Relaxed structures: Al4BAs5

In Al4BAs5, one Al atom in 12 (site 3 of 4) was replaced by Mg, Ti or Zn. All runs used one cell of 30 atoms, in which the atoms and the lattice relaxed.

Mg substituting for Al (site 3 of 4) in Al4BAs5 (Cm), 1 in 12, relaxed in r2SCAN (VASP):
30
Lattice="0 -6.756 0.001 -5.8555 -3.378 0.0005 0 2.2543 -16.1609" pbc="T T T"
Al -5.853 -7.882 -15.977
Al -3.904 -4.499 -15.981
Al -1.955 -1.126 -15.978
As -5.853 -5.626 -15.095
As -1.954 -5.626 -15.095
As -3.904 -2.252 -15.087
B -1.94 -5.633 -13.016
B -0.012 -2.255 -13.017
B -3.904 -2.236 -13.012
As -3.904 -6.775 -12.365
As -1.932 -3.365 -12.366
As -0.02 0.013 -12.367
Al -3.904 -6.77 -9.894
Al -1.936 -3.366 -9.896
Al -0.016 0.012 -9.896
As -3.904 -4.498 -9.161
As 0 -4.5 -8.972
As -1.952 -1.122 -8.973
Mg -3.904 -4.508 -6.629
Al 0 -4.506 -6.498
Al -1.952 -1.128 -6.499
As -1.905 -5.658 -5.577
As -0.046 -2.28 -5.578
As -3.904 -2.2 -5.579
Al -1.936 -5.64 -3.157
Al -0.016 -2.262 -3.157
Al -3.904 -2.236 -3.158
As -3.904 -6.743 -2.258
As -5.844 -3.385 -2.256
As -1.963 -3.385 -2.256

Mg substituting for Al (site 3 of 4) in Al4BAs5 (Cm), 1 in 12, relaxed in PBE (VASP):
30
Lattice="-0.0001 -6.8113 0.0009 -5.9046 -3.4057 0.0004 0.0001 2.2725 -16.3193" pbc="T T T"
Al -5.902 -7.947 -16.129
Al -3.936 -4.536 -16.134
Al -1.971 -1.135 -16.13
As -5.902 -5.672 -15.233
As -1.971 -5.672 -15.233
As -3.936 -2.271 -15.225
B -1.956 -5.68 -13.144
B -3.937 -2.254 -13.139
B -0.013 -2.274 -13.144
As -3.937 -6.831 -12.496
As -1.947 -3.392 -12.496
As -0.021 0.013 -12.497
Al -3.937 -6.827 -10
Al -1.951 -3.392 -10.002
Al -0.018 0.013 -10.002
As -3.937 -4.535 -9.257
As 0 -4.536 -9.06
As -1.968 -1.131 -9.06
Mg -3.936 -4.546 -6.707
Al 0 -4.544 -6.561
Al -1.968 -1.138 -6.561
As -1.927 -5.702 -5.631
As -0.041 -2.296 -5.631
As -3.936 -2.225 -5.633
Al -1.95 -5.687 -3.186
Al -3.936 -2.253 -3.187
Al -0.018 -2.281 -3.186
As -3.936 -6.796 -2.276
As -5.892 -3.413 -2.274
As -1.981 -3.413 -2.274

Ti substituting for Al (site 3 of 4) in Al4BAs5 (Cm), 1 in 12, spin-polarized, relaxed in r2SCAN (VASP):
30
Lattice="0 -6.7693 0.0001 -5.8619 -3.3846 0.0001 0 2.2566 -16.1096" pbc="T T T"
Al -5.861 -7.898 -15.918
Al -3.908 -4.512 -15.92
Al -1.955 -1.129 -15.918
As -1.955 -5.641 -15.049
As -3.908 -2.258 -15.046
As 0.001 -2.256 -15.049
B -1.945 -5.646 -12.966
B -0.009 -2.262 -12.966
B -3.908 -2.247 -12.965
As -3.908 -6.783 -12.333
As -1.942 -3.378 -12.333
As -0.012 0.007 -12.333
Al -3.908 -6.796 -9.875
Al -1.93 -3.37 -9.875
Al -0.024 0.015 -9.875
As -3.908 -4.512 -9.078
As 0 -4.512 -8.953
As -1.954 -1.127 -8.953
Ti -3.908 -4.513 -6.579
Al 0.001 -4.514 -6.495
Al -1.954 -1.129 -6.495
As -1.948 -5.646 -5.581
As -3.908 -2.251 -5.58
As -0.006 -2.261 -5.581
Al -1.947 -5.644 -3.13
Al -0.007 -2.259 -3.13
Al -3.908 -2.248 -3.129
As -3.908 -6.762 -2.261
As -5.857 -3.386 -2.26
As -1.958 -3.386 -2.26

Ti substituting for Al (site 3 of 4) in Al4BAs5 (Cm), 1 in 12, spin-polarized, relaxed in PBE (VASP):
30
Lattice="0 -6.8171 -0.0057 -5.9107 -3.4085 -0.0028 0 2.2589 -16.2653" pbc="T T T"
Al -3.94 -4.557 -16.076
Al 0 -4.559 -16.075
Al -1.971 -1.15 -16.072
As -1.97 -5.694 -15.191
As -3.941 -2.287 -15.186
As 0 -2.285 -15.188
B -1.962 -5.7 -13.097
B -3.941 -2.277 -13.093
B -0.009 -2.291 -13.094
As -3.941 -6.846 -12.469
As -1.959 -3.417 -12.464
As -0.011 -0.009 -12.461
Al -3.94 -6.857 -9.987
Al -1.948 -3.408 -9.979
Al -0.022 0.001 -9.976
As -3.941 -4.56 -9.164
As -5.91 -7.965 -9.05
As -1.971 -1.147 -9.044
Ti -3.94 -4.547 -6.653
Al -5.906 -7.956 -6.568
Al -1.975 -1.139 -6.562
As -5.907 -5.676 -5.644
As -1.974 -5.676 -5.644
As -3.94 -2.284 -5.633
Al -1.964 -5.682 -3.167
Al -3.94 -2.261 -3.158
Al -0.006 -2.273 -3.164
As -3.94 -6.806 -2.283
As -5.907 -3.408 -2.281
As -1.974 -3.408 -2.281

Zn substituting for Al (site 3 of 4) in Al4BAs5 (Cm), 1 in 12, relaxed in r2SCAN (VASP):
30
Lattice="0 -6.7363 0.0001 -5.8371 -3.3682 0.0001 0 2.2458 -16.0722" pbc="T T T"
Al -5.836 -7.86 -15.9
Al -3.891 -4.49 -15.901
Al -1.947 -1.124 -15.9
As -1.946 -5.613 -15.012
As -3.891 -2.246 -15.009
As 0.001 -2.245 -15.012
B -1.945 -5.614 -12.933
B -3.891 -2.244 -12.931
B -0.001 -2.246 -12.933
As -3.891 -6.741 -12.284
As -1.941 -3.367 -12.285
As -0.004 0.001 -12.285
Al -3.891 -6.722 -9.815
Al -5.826 -3.374 -9.816
Al -1.957 -3.374 -9.816
As -3.891 -4.488 -8.946
As 0 -4.489 -8.937
As -1.946 -1.121 -8.937
Zn -3.891 -4.487 -6.522
Al -0.001 -4.49 -6.483
Al -1.945 -1.122 -6.483
As -5.826 -5.607 -5.598
As -1.957 -5.607 -5.598
As -3.891 -2.254 -5.597
Al -1.939 -5.619 -3.169
Al -0.007 -2.251 -3.169
Al -3.891 -2.24 -3.169
As -3.891 -6.731 -2.267
As -5.832 -3.372 -2.267
As -1.951 -3.372 -2.267

Zn substituting for Al (site 3 of 4) in Al4BAs5 (Cm), 1 in 12, relaxed in PBE (VASP):
30
Lattice="0 -6.7934 0 -5.8885 -3.3967 0 0 2.2645 -16.2291" pbc="T T T"
Al -5.887 -7.926 -16.051
Al -3.926 -4.527 -16.052
Al -1.964 -1.132 -16.051
As -5.888 -5.659 -15.149
As -1.963 -5.659 -15.149
As -3.926 -2.264 -15.146
B -1.961 -5.66 -13.06
B -3.926 -2.261 -13.057
B -0.001 -2.264 -13.06
As -3.926 -6.798 -12.414
As -1.958 -3.394 -12.414
As -0.005 0.003 -12.414
Al -3.926 -6.78 -9.92
Al -5.879 -3.401 -9.92
Al -1.973 -3.401 -9.92
As -3.926 -4.526 -9.041
As 0 -4.526 -9.024
As -1.963 -1.13 -9.024
Zn -3.926 -4.534 -6.596
Al 0 -4.532 -6.544
Al -1.963 -1.135 -6.544
As -5.877 -5.657 -5.651
As -1.975 -5.657 -5.651
As -3.926 -2.281 -5.652
Al -1.954 -5.668 -3.198
Al -3.926 -2.256 -3.199
Al -0.009 -2.271 -3.198
As -3.926 -6.786 -2.285
As -5.882 -3.401 -2.284
As -1.97 -3.401 -2.284
